Ru8Si3Ge9 (P1)

Ru8Si3Ge9 was modelled from Ru2Ge3 (P-4c2) by replacing 25% of the Ge by Si in an ordered pattern.

We optimised the atoms and lattice with plane-wave r2SCAN in VASP. We then ran the hybrid HSE06 (VASP) on the result. For comparison we relaxed it with PBEsol (GPAW).

Computing times, on virtual CPUs of a shared Intel Xeon server
Method | k-points | One run
r2SCAN (VASP) | 4×4×2 | not given
r2SCAN (GPAW) | 4×4×2 | 14 min on 8 CPUs
PBEsol (GPAW) | 4×4×2 | 2 min on 6 CPUs
TPSSh (VASP) | 2×2×1 | not given
HSE06 (VASP) | 2×2×1 | not given
One run is the wall time to compute the 20-atom cell from scratch, at fixed geometry with those k-points, plus any analysis of its bands, orbitals and charges, which differs between methods.

The crystal is triclinic (P1). Its primitive cell in POSCAR format:
Ru8Si3Ge9
1.0
5.7116 -0.0051 0.0346
-0.0051 5.6929 0.0198
0.056 0.0319 9.1517
Ge Si Ru
9 3 8
Direct
0.3148 0.353 0.2549
0.2995 0.6472 0.7635
0.6894 0.3376 0.7498
0.146 0.2295 0.9306
0.3157 0.831 0.1008
0.6882 0.1504 0.0919
0.8587 0.2824 0.4016
0.6778 0.8464 0.5971
0.1423 0.7923 0.4506
0.6978 0.6689 0.2568
0.8469 0.7459 0.9263
0.3077 0.1699 0.5944
0.9959 0.9909 0.235
0.0053 0.9843 0.735
0.5044 0.4965 0.9865
0.5038 0.4993 0.4842
0.9924 0.4971 0.1112
0.5053 0.9914 0.8595
0.0079 0.4859 0.6094
0.5002 0.9999 0.3608

At 0 K, the machine-learned potential PET-MAD-S 1.6 finds it unstable, with imaginary vibration in a supercell of 80 atoms (down to 42i cm⁻¹). Its r2SCAN energy of mixing from Ru2Ge3 and Ru2Si3 in the P-4c2 structure is +9 meV/atom.

Band gap (eV): r2SCAN gives 0.45, HSE06 gives 0.89, PBEsol gives 0.30
Formation energy (eV/atom): r2SCAN gives −0.385, PBEsol gives −0.458
Volume per atom (Å³): r2SCAN gives 14.88, PBEsol gives 14.68
Harmonic-mean electron mass (m_e): r2SCAN gives 1.651, PBEsol gives 1.669

In r2SCAN the gap is direct; the conduction edge is mainly Ru d.